Relaxed structures: NaFeGe2O6

Films of NaFeGe2O6 were cut with (001) or (110) faces. Each has the bulk's composition, and bare surfaces. The in-plane lattice was held at the bulk's, and all atoms relaxed.

NaFeGe2O6 (C2/c), spin-polarized, not the ground state, relaxed in HSE06:
{"group": "C2/c", "cell": {"a": 10.091, "b": 8.936, "c": 5.548, "beta": 108.23}, "sites": [["Fe", "4e", 0, 0.4028, 0.25], ["Ge", "8f", 0.2125, 0.0932, 0.2711], ["Na", "4e", 0, 0.2041, 0.75], ["O", "8f", 0.1056, 0.4195, 0.6308], ["O", "8f", 0.1402, 0.0013, 0.977], ["O", "8f", 0.1424, 0.2705, 0.2091]]}

NaFeGe2O6 (C2/c), spin-polarized, not the ground state, relaxed in PBEsol:
{"group": "C2/c", "cell": {"a": 10.13, "b": 8.897, "c": 5.533, "beta": 107.76}, "sites": [["Fe", "4e", 0, 0.4011, 0.25], ["Ge", "8f", 0.2151, 0.0934, 0.2766], ["Na", "4e", 0, 0.2007, 0.75], ["O", "8f", 0.1034, 0.4181, 0.6311], ["O", "8f", 0.1383, 0.0013, 0.4831], ["O", "8f", 0.1442, 0.2731, 0.2108]]}

The (001) surface of NaFeGe2O6 (C2/c), 10.5 Å film, spin-polarized, not the ground state, relaxed in HSE06:
40
Lattice="6.7373 0.0282 0 -0.8421 6.6846 0 0 0 23.3602" pbc="T T F"
O 5.768 1.085 6.417
Na 1.031 1.413 7.081
O 3.137 2.278 7.177
Ge 4.398 1.024 7.354
O 5.121 4.162 7.478
O 2.897 6.05 7.65
Fe 3.218 4.16 7.662
O 1.25 3.856 8.346
Ge -0.329 4.559 8.466
O -0.271 6.259 8.899
O 4.856 1.357 9.174
O 3.427 3.873 9.743
O 6.169 3.745 10.129
Na 3.656 6.111 10.126
Ge 4.691 2.736 10.16
Fe 1.567 3.498 10.329
O 1.756 1.639 10.35
Ge 1.151 0.042 10.493
O 1.482 5.512 10.995
O 5.59 6.663 11.504
O 4.518 2.295 11.856
O 1.888 3.418 12.365
Ge 3.062 2.203 12.867
O 2.456 0.606 13.01
Fe 1.804 5.432 13.032
Na -0.285 2.818 13.234
O 3.939 5.213 13.231
Ge 5.417 6.222 13.2
O -0.056 5.057 13.617
O 6.094 0.916 14.187
O 3.641 2.671 14.461
Ge 3.7 4.371 14.894
O 2.12 5.074 15.014
O 0.474 2.88 15.711
Fe 0.152 4.77 15.698
O 4.987 4.796 15.882
Ge 6.552 1.25 16.006
O 0.234 6.652 16.183
Na 3.182 0.832 16.28
O 5.182 1.188 16.943

The (001) surface of NaFeGe2O6 (C2/c), 10.5 Å film, spin-polarized, not the ground state, relaxed in PBEsol:
40
Lattice="6.7412 0.0002 0 -0.8704 6.6848 0 0 0 23.3602" pbc="T T F"
O 5.765 1.087 6.398
Na 0.987 1.488 7.223
O 3.126 2.282 7.219
Ge 4.407 1.019 7.373
O 5.075 4.127 7.482
O 2.888 6.011 7.647
Fe 3.194 4.153 7.683
O 1.232 3.828 8.288
Ge -0.346 4.566 8.471
O -0.294 6.288 8.884
O 4.881 1.314 9.179
O 3.418 3.887 9.74
O 6.158 3.729 10.141
Ge 4.661 2.717 10.155
Na 3.651 6.092 10.205
O 1.817 1.644 10.332
Fe 1.554 3.507 10.333
Ge 1.181 0.045 10.504
O 1.486 5.496 10.979
O 5.566 6.665 11.501
O 4.511 2.246 11.859
O 1.85 3.415 12.381
Ge 3.025 2.182 12.856
O 2.389 0.583 13.029
Fe 1.782 5.405 13.027
Na -0.315 2.82 13.155
O 3.919 5.183 13.219
Ge 5.416 6.195 13.206
O -0.082 5.024 13.62
O 6.066 0.912 14.181
O 3.63 2.623 14.476
Ge 3.682 4.346 14.889
O 2.103 5.083 15.072
O 0.447 2.901 15.713
Fe 0.141 4.758 15.677
O 5.001 4.785 15.878
Ge 6.541 1.208 15.988
Na 3.219 0.739 16.137
O 0.209 6.629 16.142
O 5.182 1.14 16.963

The (110) surface of NaFeGe2O6 (C2/c), 13.1 Å film, spin-polarized, not the ground state, relaxed in HSE06:
40
Lattice="5.5461 -0.0108 0 -1.5611 6.554 0 0 0 25.7992" pbc="T T F"
O 4.864 1.872 6.473
O 3.7 5.31 6.78
Fe 4.074 3.46 7.191
Ge 5.073 0.398 7.378
O 2.395 2.851 7.742
O 3.611 0.31 8.416
Na 1.377 4.731 8.42
O 0.842 0.537 8.565
Ge 2.319 1.46 8.774
O -0.561 3.45 8.842
O 2.287 1.879 10.459
Ge -0.852 3.993 10.457
O 3.241 4.968 10.49
O 0.48 5.14 10.649
Na 0.182 0.691 10.906
O 4.707 2.739 11.678
Ge 1.917 5.093 11.662
Fe 2.937 1.868 12.246
O 3.697 0.086 12.383
O 1.921 3.699 12.71
O 1.166 1.256 13.089
O -0.61 4.869 13.416
Fe 0.15 3.087 13.553
O 3.926 2.205 14.121
Ge -0.391 6.416 14.138
Na 2.905 4.264 14.894
O 1.046 6.369 15.15
Ge 3.939 0.962 15.343
O 0.8 3.076 15.34
O 3.831 6.53 15.309
O 3.648 1.505 16.957
Ge 0.768 3.495 17.026
O 2.245 4.419 17.234
Na 1.71 0.225 17.379
O -0.524 4.645 17.383
O 0.692 2.104 18.057
Ge 3.56 4.547 18.421
Fe 4.559 1.485 18.608
O 3.372 6.188 19.02
O 3.769 3.072 19.327

The (110) surface of NaFeGe2O6 (C2/c), 13.1 Å film, spin-polarized, not the ground state, relaxed in PBEsol:
40
Lattice="5.5327 0 0 -1.5446 6.5618 0 0 0 25.7992" pbc="T T F"
O 4.889 1.925 6.465
O 3.732 5.34 6.781
Fe 4.1 3.504 7.187
Ge 5.095 0.438 7.376
O 2.4 2.901 7.706
O 3.635 0.333 8.43
Na 1.375 4.773 8.418
O 0.878 0.537 8.58
Ge 2.345 1.51 8.757
O -0.538 3.433 8.845
O 2.311 1.931 10.459
Ge -0.858 3.999 10.466
O 3.212 4.996 10.453
O 0.456 5.198 10.644
Na 0.192 0.688 10.906
O 4.714 2.743 11.688
Ge 1.902 5.103 11.669
Fe 2.938 1.874 12.239
O 3.689 0.098 12.405
O 1.927 3.705 12.727
O 1.162 1.265 13.072
O -0.6 4.871 13.394
Fe 0.151 3.096 13.56
O 3.907 2.226 14.111
Ge -0.358 6.428 14.13
Na 2.897 4.281 14.894
O 1.089 6.333 15.155
Ge 3.947 0.97 15.333
O 0.778 3.038 15.34
O 3.866 6.535 15.346
O 3.628 1.537 16.954
Ge 0.744 3.46 17.042
O 2.211 4.432 17.219
Na 1.714 0.196 17.382
O -0.546 4.636 17.369
O 0.689 2.068 18.093
Ge 3.527 4.532 18.424
Fe 4.522 1.465 18.612
O 3.345 6.191 19.018
O 3.733 3.044 19.335

The (110) surface of NaFeGe2O6 (C2/c), 13.1 Å film, spin-polarized, not the ground state, relaxed in r2SCAN:
40
Lattice="5.515 0.0103 0 -1.5274 6.5383 0 0 0 25.7992" pbc="T T F"
O 4.874 1.894 6.474
O 3.689 5.321 6.797
Fe 4.094 3.483 7.195
Ge 5.086 0.43 7.399
O 2.403 2.885 7.746
Na 1.41 4.787 8.432
O 3.675 0.377 8.509
O 0.924 0.494 8.546
Ge 2.342 1.503 8.793
O -0.492 3.426 8.843
O 3.225 4.955 10.446
O 2.253 1.93 10.476
Ge -0.817 3.981 10.453
O 0.475 5.179 10.668
Na 0.192 0.672 10.893
O 4.708 2.746 11.674
Ge 1.934 5.098 11.659
Fe 2.931 1.882 12.252
O 3.716 0.109 12.375
O 1.93 3.714 12.722
O 1.159 1.246 13.077
O -0.627 4.851 13.425
Fe 0.158 3.077 13.547
O 3.896 2.224 14.126
Ge -0.372 6.4 14.141
Na 2.897 4.287 14.906
O 1.086 6.319 15.131
Ge 3.906 0.978 15.346
O 0.836 3.03 15.323
O 5.379 0.015 15.353
O 3.581 1.533 16.956
Ge 0.746 3.456 17.007
O 2.164 4.466 17.253
O -0.587 4.583 17.29
Na 1.679 0.173 17.367
O 0.685 2.075 18.053
Ge 3.517 4.539 18.401
Fe 4.51 1.487 18.604
O 3.388 6.188 19.002
O 3.729 3.076 19.325
